Relaxed structures: BaCaPtAl

In BaCaPtAl, every Ba atom was replaced by Sr or La. Each began in the structure of BaCaPtAl, and the atoms and the lattice relaxed within its symmetry.

BaCaPtAl (R3m), relaxed in AM05 (Quantum ESPRESSO):
{"group": "R3m", "cell": {"a": 4.355, "c": 23.826}, "sites": [["Al", "3a", 0, 0, 0.2367], ["Ba", "3a", 0, 0, 0.9989], ["Ca", "3a", 0, 0, 0.827], ["Pt", "3a", 0, 0, 0.5698]]}

BaCaPtAl (R3m), relaxed in mBEEF (VASP):
{"group": "R3m", "cell": {"a": 4.326, "c": 25.001}, "sites": [["Al", "3a", 0, 0, 0.2373], ["Ba", "3a", 0, 0, 0.9975], ["Ca", "3a", 0, 0, 0.8258], ["Pt", "3a", 0, 0, 0.5717]]}

SrCaPtAl (R3m), relaxed in AM05 (Quantum ESPRESSO):
{"group": "R3m", "cell": {"a": 4.308, "c": 22.934}, "sites": [["Al", "3a", 0, 0, 0.7615], ["Ca", "3a", 0, 0, 0.1765], ["Pt", "3a", 0, 0, 0.428], ["Sr", "3a", 0, 0, 0.0016]]}

SrCaPtAl (R3m), relaxed in mBEEF (VASP):
{"group": "R3m", "cell": {"a": 4.282, "c": 23.914}, "sites": [["Al", "3a", 0, 0, 0.761], ["Ca", "3a", 0, 0, 0.178], ["Pt", "3a", 0, 0, 0.4273], ["Sr", "3a", 0, 0, 0.0013]]}

LaCaPtAl (R3m), relaxed in PBEsol (our DFT code):
{"group": "R3m", "cell": {"a": 4.363, "c": 21.362}, "sites": [["Al", "3a", 0, 0, 0.2379], ["Ca", "3a", 0, 0, 0.821], ["La", "3a", 0, 0, 0.9943], ["Pt", "3a", 0, 0, 0.5792]]}

LaCaPtAl (R3m), relaxed in AM05 (Quantum ESPRESSO):
{"group": "R3m", "cell": {"a": 4.355, "c": 21.613}, "sites": [["Al", "3a", 0, 0, 0.7617], ["Ca", "3a", 0, 0, 0.1788], ["La", "3a", 0, 0, 0.006], ["Pt", "3a", 0, 0, 0.4211]]}
